Relaxed structures: Sr2ZnSb2

Films of Sr2ZnSb2 with (100) faces were cut to different thicknesses. Each has the bulk's composition, and bare surfaces. Indices refer to the conventional cell of the ordered crystal (Cmc21). The in-plane lattice was held at the bulk's, and all atoms relaxed.

The (100) surface of Sr2ZnSb2 (Cmc21), 4.6 Å film, relaxed in r2SCAN:
20
Lattice="7.9456 0 0 0 17.5073 0 0 0 15.3083" pbc="T T F"
Sr 3.653 7.005 4.065
Sr 7.626 10.502 4.065
Sb 6.425 7.79 5.165
Sb 2.453 9.717 5.165
Zn 1.014 7.547 5.773
Zn 4.987 9.96 5.773
Sb 1.943 5.082 5.865
Sb 5.916 12.425 5.865
Sr 6.747 4.908 6.594
Sr 2.774 12.599 6.594
Sr 2.774 3.846 8.714
Sr 6.747 13.662 8.714
Sb 5.916 3.671 9.443
Sb 1.943 13.836 9.443
Zn 4.987 1.207 9.535
Zn 1.014 16.3 9.535
Sb 2.453 0.963 10.143
Sb 6.425 16.544 10.143
Sr 7.626 1.748 11.244
Sr 3.653 15.759 11.244

The (100) surface of Sr2ZnSb2 (Cmc21), 4.6 Å film, relaxed in PBEsol:
20
Lattice="7.7981 0 0 0 17.263 0 0 0 15.3083" pbc="T T F"
Sr 3.579 6.925 4.093
Sr 7.478 10.338 4.093
Sb 6.299 7.677 5.255
Sb 2.4 9.586 5.255
Zn 1.012 7.402 5.845
Zn 4.911 9.861 5.845
Sb 1.931 4.948 5.851
Sb 5.83 12.315 5.851
Sr 6.595 4.78 6.562
Sr 2.696 12.483 6.562
Sr 2.696 3.852 8.746
Sr 6.595 13.411 8.746
Zn 4.911 1.229 9.464
Sb 5.83 3.684 9.457
Sb 1.931 13.579 9.457
Zn 1.012 16.034 9.464
Sb 2.4 0.955 10.053
Sb 6.299 16.308 10.053
Sr 7.478 1.706 11.216
Sr 3.579 15.557 11.216

The (100) surface of Sr2ZnSb2 (Cmc21), 4.6 Å film, relaxed in HSE06:
20
Lattice="7.9503 0 0 0 17.5162 0 0 0 15.3083" pbc="T T F"
Sr 3.651 7.005 4.076
Sr 7.626 10.511 4.076
Sb 6.43 7.789 5.152
Sb 2.455 9.727 5.152
Zn 1.018 7.559 5.815
Zn 4.993 9.957 5.815
Sb 1.94 5.075 5.865
Sb 5.916 12.441 5.865
Sr 6.755 4.908 6.592
Sr 2.78 12.608 6.592
Sr 2.78 3.85 8.717
Sr 6.755 13.666 8.717
Sb 5.916 3.683 9.444
Sb 1.94 13.833 9.444
Zn 4.993 1.199 9.493
Zn 1.018 16.317 9.493
Sb 2.455 0.969 10.156
Sb 6.43 16.547 10.156
Sr 7.626 1.753 11.232
Sr 3.651 15.763 11.232

The (100) surface of Sr2ZnSb2 (Cmc21), 6.9 Å film, relaxed in r2SCAN:
30
Lattice="7.9456 0 0 0 17.5073 0 0 0 17.6167" pbc="T T F"
Sb 2.245 1.264 6.286
Sb 1.81 6.154 6.335
Sb 5.783 11.354 6.335
Sb 6.218 16.243 6.286
Zn 4.871 0.982 6.455
Zn 0.899 16.525 6.455
Sr 6.935 4.618 6.634
Sr 2.962 12.889 6.634
Sr 4.043 8.44 6.766
Sr 0.07 9.067 6.766
Sr 7.868 0.541 8.808
Sb 5.631 2.677 8.808
Sr 2.637 3.646 8.808
Zn 1.095 6.633 8.808
Sb 6.279 7.105 8.808
Sb 2.307 10.402 8.808
Zn 5.067 10.874 8.808
Sr 6.61 13.861 8.808
Sb 1.658 14.831 8.808
Sr 3.895 16.966 8.808
Sr 4.043 8.44 10.851
Sr 0.07 9.067 10.851
Sr 6.935 4.618 10.983
Sr 2.962 12.889 10.983
Zn 4.871 0.982 11.162
Zn 0.899 16.525 11.162
Sb 2.245 1.264 11.331
Sb 1.81 6.154 11.282
Sb 5.783 11.354 11.282
Sb 6.218 16.243 11.331

The (100) surface of Sr2ZnSb2 (Cmc21), 6.9 Å film, relaxed in PBEsol:
30
Lattice="7.7981 0 0 0 17.263 0 0 0 17.6167" pbc="T T F"
Sb 2.162 1.253 6.305
Sb 1.806 6.049 6.339
Sb 5.705 11.214 6.339
Sb 6.061 16.01 6.305
Zn 4.79 1.033 6.515
Zn 0.891 16.23 6.515
Sr 6.805 4.55 6.645
Sr 2.906 12.713 6.645
Sr 3.996 8.325 6.762
Sr 0.097 8.938 6.762
Sr 7.69 0.531 8.808
Sb 5.486 2.66 8.808
Sr 2.521 3.595 8.808
Zn 1.139 6.594 8.808
Sb 6.19 7.013 8.808
Sb 2.291 10.25 8.808
Zn 5.038 10.669 8.808
Sr 6.42 13.668 8.808
Sb 1.587 14.603 8.808
Sr 3.791 16.732 8.808
Sr 3.996 8.325 10.854
Sr 0.097 8.938 10.854
Sr 6.805 4.55 10.972
Sr 2.906 12.713 10.972
Zn 4.79 1.033 11.101
Zn 0.891 16.23 11.101
Sb 2.162 1.253 11.312
Sb 1.806 6.049 11.278
Sb 5.705 11.214 11.278
Sb 6.061 16.01 11.312

The (100) surface of Sr2ZnSb2 (Cmc21), 9.2 Å film, relaxed in r2SCAN:
40
Lattice="7.9456 0 0 0 17.5073 0 0 0 19.925" pbc="T T F"
Sb 1.83 6.103 6.226
Sb 5.803 11.405 6.226
Sr 4.06 8.419 6.416
Sr 0.087 9.088 6.416
Sb 2.243 1.13 6.543
Sb 6.216 16.378 6.543
Zn 4.884 1.11 6.817
Sr 6.88 4.82 6.752
Sr 2.907 12.687 6.752
Zn 0.912 16.398 6.817
Sr 2.595 3.701 8.601
Zn 1.175 7.061 8.625
Sb 6.279 7.461 8.593
Sb 2.306 10.046 8.593
Zn 5.148 10.446 8.625
Sr 6.568 13.806 8.601
Sb 5.696 2.843 8.927
Sb 1.723 14.664 8.927
Sr 7.894 0.566 9.087
Sr 3.922 16.941 9.087
Sr 3.922 8.188 10.838
Sr 7.894 9.32 10.838
Sb 1.723 5.911 10.998
Sb 5.696 11.596 10.998
Sb 2.306 1.292 11.332
Zn 5.148 1.693 11.3
Sr 6.568 5.053 11.324
Sr 2.595 12.455 11.324
Zn 1.175 15.815 11.3
Sb 6.279 16.215 11.332
Zn 0.912 7.644 13.108
Zn 4.884 9.863 13.108
Sr 2.907 3.934 13.173
Sr 6.88 13.574 13.173
Sb 6.216 7.624 13.382
Sb 2.243 9.883 13.382
Sr 0.087 0.335 13.509
Sr 4.06 17.173 13.509
Sb 5.803 2.651 13.699
Sb 1.83 14.856 13.699

The (100) surface of Sr2ZnSb2 (Cmc21), 9.2 Å film, relaxed in PBEsol:
40
Lattice="7.7981 0 0 0 17.263 0 0 0 19.925" pbc="T T F"
Sb 1.796 6.008 6.242
Sb 5.695 11.255 6.242
Sr 3.99 8.305 6.405
Sr 0.091 8.958 6.405
Sb 2.188 1.12 6.549
Sb 6.087 16.143 6.549
Sr 6.718 4.781 6.803
Sr 2.818 12.482 6.803
Zn 4.822 1.153 6.853
Zn 0.923 16.11 6.853
Sr 2.505 3.657 8.599
Zn 1.228 7.072 8.623
Sb 6.165 7.4 8.619
Sb 2.266 9.863 8.619
Zn 5.127 10.191 8.623
Sr 6.404 13.606 8.599
Sb 5.571 2.818 8.965
Sb 1.672 14.445 8.965
Sr 7.747 0.559 9.056
Sr 3.847 16.704 9.056
Sr 3.847 8.072 10.869
Sr 7.747 9.191 10.869
Sb 1.672 5.813 10.96
Sb 5.571 11.45 10.96
Sb 2.266 1.232 11.306
Zn 5.127 1.559 11.302
Sr 6.404 4.975 11.326
Sr 2.505 12.288 11.326
Zn 1.228 15.704 11.302
Sb 6.165 16.031 11.306
Sr 2.818 3.85 13.122
Zn 0.923 7.479 13.072
Zn 4.822 9.784 13.072
Sr 6.718 13.413 13.122
Sb 6.087 7.512 13.376
Sb 2.188 9.751 13.376
Sr 0.091 0.327 13.52
Sr 3.99 16.936 13.52
Sb 5.695 2.623 13.683
Sb 1.796 14.64 13.683

The (100) surface of Sr2ZnSb2 (Cmc21), 9.2 Å film, relaxed in r2SCAN+D3(BJ)-ATM:
40
Lattice="7.8663 0 0 0 17.4239 0 0 0 19.925" pbc="T T F"
Sb 1.828 6.056 6.228
Sb 5.761 11.368 6.228
Sr 4.026 8.386 6.406
Sr 0.093 9.038 6.406
Sb 2.205 1.134 6.542
Sb 6.138 16.29 6.542
Sr 6.791 4.785 6.733
Sr 2.858 12.638 6.733
Zn 4.842 1.124 6.823
Zn 0.908 16.3 6.823
Sr 2.549 3.679 8.615
Zn 1.182 7.041 8.621
Sb 6.215 7.423 8.592
Sb 2.282 10.001 8.592
Zn 5.115 10.383 8.621
Sr 6.483 13.745 8.615
Sb 5.647 2.834 8.935
Sb 1.714 14.59 8.935
Sr 7.818 0.551 9.084
Sr 3.885 16.873 9.084
Sr 3.885 8.161 10.841
Sr 7.818 9.263 10.841
Sb 1.714 5.878 10.99
Sb 5.647 11.546 10.99
Sb 2.282 1.289 11.333
Zn 5.115 1.671 11.304
Sr 6.483 5.033 11.31
Sr 2.549 12.391 11.31
Zn 1.182 15.753 11.304
Sb 6.215 16.135 11.333
Zn 0.908 7.588 13.102
Zn 4.842 9.836 13.102
Sr 2.858 3.926 13.192
Sr 6.791 13.497 13.192
Sb 6.138 7.578 13.383
Sb 2.205 9.846 13.383
Sr 0.093 0.326 13.519
Sr 4.026 17.098 13.519
Sb 5.761 2.656 13.697
Sb 1.828 14.768 13.697

The (100) surface of Sr2ZnSb2 (Cmc21), 9.2 Å film, relaxed in HSE06:
40
Lattice="7.9503 0 0 0 17.5162 0 0 0 19.925" pbc="T T F"
Sb 1.815 6.123 6.224
Sb 5.79 11.393 6.224
Sr 4.05 8.42 6.416
Sr 0.075 9.096 6.416
Sb 2.241 1.165 6.518
Sb 6.216 16.351 6.518
Zn 4.893 1.1 6.731
Zn 0.918 16.416 6.731
Sr 6.883 4.878 6.793
Sr 2.908 12.638 6.793
Sr 2.591 3.714 8.603
Zn 1.227 7.124 8.645
Sb 6.274 7.509 8.62
Sb 2.298 10.007 8.62
Zn 5.203 10.392 8.645
Sr 6.566 13.802 8.603
Sb 5.691 2.841 8.9
Sb 1.716 14.675 8.9
Sr 7.898 0.568 9.03
Sr 3.922 16.949 9.03
Sr 3.922 8.19 10.895
Sr 7.898 9.326 10.895
Sb 1.716 5.917 11.025
Sb 5.691 11.599 11.025
Sb 2.298 1.249 11.305
Zn 5.203 1.634 11.28
Sr 6.566 5.044 11.322
Sr 2.591 12.473 11.322
Zn 1.227 15.883 11.28
Sb 6.274 16.268 11.305
Sr 2.908 3.88 13.132
Sr 6.883 13.636 13.132
Zn 0.918 7.658 13.194
Zn 4.893 9.859 13.194
Sb 6.216 7.593 13.407
Sb 2.241 9.923 13.407
Sr 0.075 0.338 13.509
Sr 4.05 17.178 13.509
Sb 5.79 2.635 13.701
Sb 1.815 14.881 13.701
